In2Ga6Se7S (Cm)

The starting structure is that of GaSe (R3m), with 1/8 of the Se replaced by S and 1/4 of the Ga replaced by In in one ordered arrangement.

How was it computed?
The geometry is from HSE06+D3 (VASP, 450 eV cutoff) under symmetry constraints. Values from r2SCAN+D3(BJ) (our DFT code) follow a separate relaxation.

Computing times, on virtual CPUs of a shared AMD EPYC server
Method | k-points | One run
HSE06+D3 (VASP) | 3×3×3 | not given
r2SCAN+D3(BJ) (our DFT code) | 6×6×6 | 5.3 min on 8 CPUs
r2SCAN+D4 (our DFT code) | 6×6×6 | 2.1 min on 2 CPUs
HISS (our DFT code) | 4×4×4 | 2.9 min on 8 CPUs
One run is the wall time to compute the 16-atom cell from scratch, at fixed geometry with those k-points, plus any analysis of its bands, orbitals and charges, which differs between methods. Semilocal runs correct the energies, forces and stresses of HSE06+D3 (VASP) for a coarse k-mesh, and a single run's time leaves them out.

The formation energy's elemental references include the S8 molecule. HSE06+D3 (VASP): In tests on layered crystals, this functional mostly had a layer's own lattice within 1%, but put the layers 2 to 3% too far apart. The HSE06+D3 k-mesh is coarse, which can put its gap about 0.1 eV off.

What does the calculation predict?
Property | HSE06+D3 | r2SCAN+D3(BJ)
Band gap (eV) | 1.76 | 1.30
Formation energy (eV/atom) | n/a | −0.678
Volume per atom (Å³) | 26.04 | 25.57

In HSE06+D3 the gap is direct. rVV10 in our DFT code disagrees on the band gap, giving 0.24 eV. All-electron LDA in the program FLEUR disagrees on the band gap, giving 0.68 eV.

What is known of its stability?
At 0 K, rVV10 in our DFT code finds no imaginary vibration at the zone centre.

Where are the atoms?
The crystal is monoclinic (Cm). Its primitive cell in fractional coordinates:
a, b, c = 3.799, 10.189, 11.427 Å; α, β, γ = 75.12°, 99.57°, 100.74°
S 0.3618 0.7695 0.954
Ga 0.0748 0.0893 0.0603
Ga 0.0738 0.5855 0.5622
Ga 0.4256 0.1624 0.6887
Ga 0.5724 0.3331 0.8117
Ga 0.9258 0.9155 0.9361
Ga 0.9244 0.4145 0.4344
Se 0.1416 0.3328 0.9504
Se 0.8572 0.0015 0.713
Se 0.1587 0.8358 0.4816
Se 0.8409 0.473 0.2088
Se 0.6396 0.5753 0.7038
Se 0.3587 0.2516 0.4659
Se 0.6485 0.0993 0.1976
In 0.4175 0.6559 0.179
In 0.5827 0.843 0.3224